Relaxed structures: PbSe

In PbSe, every Se atom was replaced by S or Te. Each began in the structure of PbSe, and the atoms and the lattice relaxed within its symmetry.

PbS (Fm-3m), held on the lattice of PbSe, relaxed in r2SCAN+rVV10 (VASP):
{"group": "Fm-3m", "cell": {"a": 6.133}, "sites": [["Pb", "4a", 0, 0, 0], ["S", "4b", 0, 0, 0.5]]}

PbS (Fm-3m), held on the lattice of PbSe, relaxed in LDA (CP2K):
{"group": "Fm-3m", "cell": {"a": 6.003}, "sites": [["Pb", "4a", 0, 0, 0], ["S", "4b", 0, 0, 0.5]]}
